ScVB4 (P6/mmm)

The starting structure is a calculated one, made by putting other elements into a structure from the Materials Project or the Crystallography Open Database and relaxing it with the learned potential PET-OMat.

r2SCAN: meta-GGA DFT (our DFT code), gave the structure
PBEsol: plane-wave DFT (our DFT code), relaxed for itself

Computing times, on virtual CPUs of a shared Intel Xeon server
Method | k-points | One run
r2SCAN (our DFT code) | 15×15×6 | 38 s on 1 CPU
PBEsol (our DFT code) | 15×15×6 | 29 s on 1 CPU
OFR2 (VASP) | 15×15×6 | not given
r2SCAN+SOC (our DFT code) | 15×15×6 | 1.8 min on 1 CPU
HSE06 (our DFT code) | 12×12×5 | 88 s on 2 CPUs
RPA@r2SCAN (VASP) | n/a | not given
PBEsol+DMFT (w2dynamics) | 24×24×10 | not given
One run is the wall time to compute the 6-atom cell from scratch, at fixed geometry with those k-points, plus any analysis of its bands, orbitals and charges, which differs between methods. The RPA's time for a cell covers about twenty starts of its program, on the primitive cell and several k-meshes, which count as one run. DMFT's k-points and times are for primitive cells, which can have fewer atoms, and one run covers its bands and all the iterations of its loop.

The plasma energy is the unscreened one, from the bands' slopes on the Fermi surface, which was sampled on a fine grid of its own, and not on the k-mesh. It is not the plasmon's energy, which is shifted by transitions between bands. Among metals that have been measured, Drude fits to optical data mostly come within 10% of such values for simple and noble metals. They are up to about 40% lower for transition metals and their compounds, and lower still for strongly correlated ones. The mean over directions is a root mean square, and can be far from the value in any one direction: here the values in the basal plane and along c differ by a factor of up to 1.5. The resistivity is only the part that phonons cause in a perfect, ordered crystal, by the Boltzmann equation with harmonic phonons and no thermal expansion. ABINIT's is scaled to our DFT code's PBEsol plasma energy. In tests, half of 74 compounds measured 1.1 to 2 times r2SCAN's value, or 1.2 to 2.1 times PBEsol's, in part from their defects. A quarter measured more, carbides often several times as much, and a few about a third less than was computed. The mean over directions is the inverse of the mean conductivity, and is near a polycrystal's value.

The crystal is hexagonal (P6/mmm). Its primitive cell in extended XYZ format, in Å:
6
Lattice="3.0303 0 0 -1.5152 2.6243 0 0 0 6.6153" pbc="T T T"
B 0 1.75 1.786
B 1.515 0.875 4.829
B 1.515 0.875 1.786
B 0 1.75 4.829
Sc 0 0 0
V 0 0 3.308

Property | Method and value
Formation energy (eV/atom) | r2SCAN gives −0.891, PBEsol gives −0.898
Volume per atom (Å³) | r2SCAN gives 8.77, PBEsol gives 8.61
Resistivity from phonons at 300 K (mean over directions), in μΩ cm | r2SCAN gives 10.86, PBEsol gives 10.19
Drude plasma energy (mean over directions), in eV | r2SCAN gives 3.88, PBEsol gives 3.83

It has no band gap in r2SCAN, and the states at the Fermi level are mainly V d, B p and Sc d. It has none in HSE06 either. Dynamical mean-field theory (PBEsol+DMFT in w2dynamics; U = 4.9 eV and J = 0.64 eV on V d) describes the paramagnet at 600 K. Such results depend on U and J. The paramagnet is a Fermi liquid. It has a mass enhancement of 1.1 and no large unscreened d moment.

At 0 K, r2SCAN finds no imaginary vibration in a supercell of 300 atoms. The RPA's numerical error is about 5 meV per atom in a crystal with a clear gap and 15 in one without, or at times three times that, so it doesn't resolve smaller differences. In RPA@r2SCAN (VASP), at the r2SCAN geometry, this crystal's formation energy from the elements is −0.835 eV/atom.